Monoclinic BaCaRh4In2 from first principles

This crystal was modelled from BaRh2In (R-3m) by replacing 50% of the Ba by Ca in an ordered pattern.

How was it computed?
VASP relaxed the cell in r2SCAN, with PBE PAW potentials (Ca_sv, Rh_pv, In_d, Ba_sv_GW), a 520 eV cutoff, Gaussian smearing of 0.1 eV. A copy was also relaxed with PBEsol (VASP) and the machine-learned potential PET-OMat-S.

Computing times, on virtual CPUs of a shared Intel Xeon server
Method | k-points | One run
r2SCAN (VASP) | 7×8×5 | not given
r2SCAN (GPAW) | 7×8×5 | 8.8 min on 8 CPUs
PBEsol (VASP) | 7×8×5 | not given
PET-OMat-S | n/a | under 1 s on 1 CPU
PBEsol+DMFT (w2dynamics) | 8×6×6 | not given
One run is the wall time to compute the 8-atom cell from scratch, at fixed geometry with those k-points, plus any analysis of its bands, orbitals and charges, which differs between methods. DMFT's k-points and times are for primitive cells, which can have fewer atoms, and one run covers its bands and all the iterations of its loop.

The density of states is a broadened average over interpolated bands, and can be 20% or more from the value at the Fermi level itself. The k-mesh alone can make changes of about 3% in the density of states, so its trend here is hardly resolved.

Where are the atoms?
The crystal is monoclinic (P2/m). Its primitive cell in JSON:
{"lattice_angstrom": [[5.9495, 0.0, -0.0166], [0.0, 4.6171, 0.0], [-2.2143, 0.0, 7.1182]], "species": ["Rh", "Rh", "Rh", "Rh", "In", "In", "Ca", "Ba"], "fractional": [[0.6518, 0.0, 0.1727], [0.1272, 0.5, 0.6894], [0.8728, 0.5, 0.3106], [0.3482, 0.0, 0.8273], [0.0, 0.0, 0.5], [0.5, 0.5, 0.0], [0.0, 0.0, 0.0], [0.5, 0.5, 0.5]]}

What does the calculation predict?
Method | Formation energy (eV/atom) | Volume per atom (Å³) | Bulk modulus (GPa) | Density of states at E_F (states/eV per atom)
r2SCAN | −0.376 | 24.42 | n/a | 0.70
PBEsol | −0.263 | 23.66 | n/a | 0.74
PET-OMat-S | −0.303 | 25.06 | 60 | n/a

It has no band gap in r2SCAN, and the states at the Fermi level are mainly Rh d. Dynamical mean-field theory (PBEsol+DMFT in w2dynamics; U = 4.5 eV and J = 0.67 eV on Rh d) describes the paramagnet at 600 K. Such results depend on U and J. The paramagnet is a Fermi liquid. It has a mass enhancement of 1.2 and no large unscreened d moment.

What is known of its stability?
At 0 K, PET-OMat-S finds no imaginary vibration in a supercell of 64 atoms.